Computed properties of LaInGa (P-6m2)

This crystal was derived from LaHgGa (P-6m2; itself made from LaHg2 by substitution) by replacing Hg by In.

Method
The geometry is from PBEsol (Quantum ESPRESSO, 50 Ry cutoff) under symmetry constraints. Single-point runs followed with rSCAN (GPAW). Values from the machine-learned potential SevenNet-0 and PBE (VASP) follow a separate relaxation.

Computing times, on virtual CPUs of a shared server
Method | k-points | One run
PBEsol (Quantum ESPRESSO) | 9×9×9 | 2.5 min on 4 CPUs
PBE (VASP) | 9×9×9 | not given
rSCAN (GPAW) | 9×9×9 | not given
SevenNet-0 | n/a | under 1 s on 1 CPU
One run is the wall time to compute the 3-atom cell from scratch, at fixed geometry with those k-points, plus any analysis of its bands, orbitals and charges, which differs between methods.

A machine-learned potential finds that this structure, once disturbed, distorts and gains at least 13 meV per atom. The density of states is a broadened average over interpolated bands, and can be 20% or more from the value at the Fermi level itself. The Fermi velocity is from interpolated bands, which at times puts it 10 to 20% too low.

Structure
The crystal is hexagonal, P-6m2 (No. 187), with a = 4.511 Å, c = 4.378 Å. Its sites are Ga 1f (2/3, 1/3, 1/2); La 1a (0, 0, 0); In 1d (1/3, 2/3, 1/2).

Stability
At 0 K, SevenNet-0 finds it unstable, with imaginary vibration at the zone centre (down to 43i cm⁻¹).

Properties
Property | PBEsol | SevenNet-0 | rSCAN | PBE
Formation energy (eV/atom) | −0.587 | −0.565 | n/a | n/a
Volume per atom (Å³) | 25.71 | 26.92 | n/a | 27.04
Bulk modulus (GPa) | n/a | 48 | n/a | n/a
Density of states at E_F (states/eV per atom) | 0.55 | n/a | 0.49 | 0.57
Mean Fermi velocity (10⁵ m/s) | 5.0 | n/a | 5.5 | 4.9

It has no band gap in PBEsol.